Relaxed structures: MgAuSn

A uniaxial stress strained MgAuSn along [110]. Positive strain is tensile. The atoms and the rest of the lattice relaxed, so that the only stress is the imposed one.

MgAuSn (F-43m), -1.2% uniaxial strain along [110], relaxed in PBEsol (VASP):
{"group": "Imm2", "cell": {"a": 4.484, "b": 4.545, "c": 6.459}, "sites": [["Au", "2b", 0, 0.5, 0.2502], ["Mg", "2a", 0, 0, 0.0016], ["Sn", "2a", 0, 0, 0.4982]]}

MgAuSn (F-43m), +1.2% uniaxial strain along [110], relaxed in PBEsol (VASP):
{"group": "Imm2", "cell": {"a": 4.53, "b": 4.593, "c": 6.386}, "sites": [["Au", "2b", 0, 0.5, 0.7498], ["Mg", "2a", 0, 0, 0.9985], ["Sn", "2a", 0, 0, 0.5017]]}

MgAuSn (F-43m), +2.4% uniaxial strain along [110], relaxed in PBEsol (VASP):
{"group": "Imm2", "cell": {"a": 4.521, "b": 4.648, "c": 6.353}, "sites": [["Au", "2b", 0, 0.5, 0.2504], ["Mg", "2a", 0, 0, 0.0029], ["Sn", "2a", 0, 0, 0.4967]]}

MgAuSn (F-43m), +2.4% uniaxial strain along [110], other dimensions held, relaxed in PBEsol (VASP):
{"group": "Imm2", "cell": {"a": 4.539, "b": 4.648, "c": 6.419}, "sites": [["Au", "2b", 0, 0.5, 0.7497], ["Mg", "2a", 0, 0, 0.9975], ["Sn", "2a", 0, 0, 0.5027]]}
